Crystal record: Mg5Zn2O7 (R-3m)

The starting structure is that of MgO (Fm-3m), with 2/7 of the Mg replaced by Zn in one ordered arrangement.

Method
PBEsol: plane-wave DFT (VASP), gave the structure
MACE-MPA-0: machine-learned potential, relaxed for itself

Computing times, on virtual CPUs of a shared server
Method | k-points | One run
PBEsol (VASP) | 10×10×10 | 2.9 min on 4 CPUs
MACE-MPA-0 | n/a | under 1 s on 1 CPU
One run is the wall time to compute the 14-atom cell from scratch, at fixed geometry with those k-points, plus any analysis of its bands, orbitals and charges, which differs between methods.

Structure
{"space_group": "R-3m (No. 166, hexagonal axes)", "abc_angstrom": [2.994, 2.994, 51.149], "angles": [90, 90, 120], "sites": [["O", "6c", 0, 0, 0.4294], ["O", "6c", 0, 0, 0.2864], ["O", "3a", 0, 0, 0], ["O", "6c", 0, 0, 0.143], ["Mg", "6c", 0, 0, 0.2141], ["Mg", "6c", 0, 0, 0.3571], ["Mg", "3b", 0, 0, 0.5], ["Zn", "6c", 0, 0, 0.0715]]}

Mg has 6 O at 2.10 to 2.11 Å; Zn has 6 O at 2.14 Å.

Properties
Property | PBEsol | MACE-MPA-0
Formation energy (eV/atom) | −2.414 | −2.434
Bulk modulus (GPa) | n/a | 155

Stability
At 0 K, PBEsol finds no imaginary vibration at the zone centre.